Crystal record: Mg3Sc4Ir (P4/mmm)

This crystal was built from Mg3Sc4Ru (P4/mmm) by replacing Ru by Ir.

Method
The geometry is from r2SCAN (VASP, 450 eV cutoff) under symmetry constraints. Single-point runs followed with the hybrid HSE06 (VASP) and PBEsol+SOC (VASP). Values from PBEsol (VASP) follow a separate relaxation.

Computing times, on virtual CPUs of a shared Intel Xeon server
Method | k-points | One run
r2SCAN (VASP) | 11×11×2 | not given
r2SCAN (GPAW) | 11×11×2 | 12 min on 8 CPUs
PBEsol (VASP) | 11×11×2 | not given
PBEsol+SOC (VASP) | 11×11×2 | not given
r2SCAN+rVV10 (VASP) | 11×11×2 | not given
HSE06 (VASP) | 10×10×2 | not given
One run is the wall time to compute the 8-atom cell from scratch, at fixed geometry with those k-points, plus any analysis of its bands, orbitals and charges, which differs between methods. HSE06 (VASP) takes its exact exchange from every second k-point along each axis.

In a related crystal, the spin moment per atom still moved on a denser k-mesh. r2SCAN tends to overstate a metal's moments. HSE06 tends to make a metal's bands too wide and its moments too large, so a GGA is often nearer to measurement. The density of states is a broadened average over interpolated bands, and can be 20% or more from the value at the Fermi level itself. The spins were started parallel, and another order may lie lower. A review of the runs doubts the density of states from r2SCAN (VASP) and r2SCAN+rVV10 (VASP), as the average over energy may be far from the value at the Fermi level itself, and can even change the other way.

Properties
Property | r2SCAN | HSE06 | PBEsol | PBEsol+SOC
Formation energy (eV/atom) | −0.334 | n/a | −0.280 | n/a
Spin moment per atom (μB) | 0.05 | 0.02 | 0.01 | 0.01
Volume per atom (Å³) | 21.67 | n/a | 21.14 | n/a
Density of states at E_F (states/eV per atom) | 0.72 | 0.36 | 0.93 | 0.95

It has no band gap in r2SCAN, and the states at the Fermi level are mainly Sc d. It has none in HSE06 either.

Stability
At 0 K, the machine-learned potential SevenNet-l3i5 finds no imaginary vibration in a supercell of 32 atoms.

Structure
The crystal is tetragonal (P4/mmm). Its primitive cell in fractional coordinates:
a, b, c = 3.293, 3.293, 15.99 Å; α, β, γ = 90°, 90°, 90°
Mg 0.5 0.5 0
Mg 0.5 0.5 0.2662
Mg 0.5 0.5 0.7338
Sc 0 0 0.1357
Sc 0 0 0.8643
Sc 0 0 0.4034
Sc 0 0 0.5966
Ir 0.5 0.5 0.5